Relaxed structures: DyAu2In

In DyAu2In, one Dy atom in 8 was replaced by Y or Lu. All runs used one cell of 32 atoms, in which the atoms and the lattice relaxed.

Lu substituting for Dy in DyAu2In (Fm-3m), 1 in 8, spin-polarized, relaxed in PBEsol:
{"group": "Fm-3m", "cell": {"a": 13.777}, "sites": [["Au", "32f", 0.1223, 0.1223, 0.1223], ["Au", "32f", 0.1254, 0.1254, 0.3746], ["Dy", "4b", 0, 0, 0.5], ["Dy", "24d", 0, 0.25, 0.25], ["In", "8c", 0.25, 0.25, 0.25], ["In", "24e", 0, 0, 0.2514], ["Lu", "4a", 0, 0, 0]]}
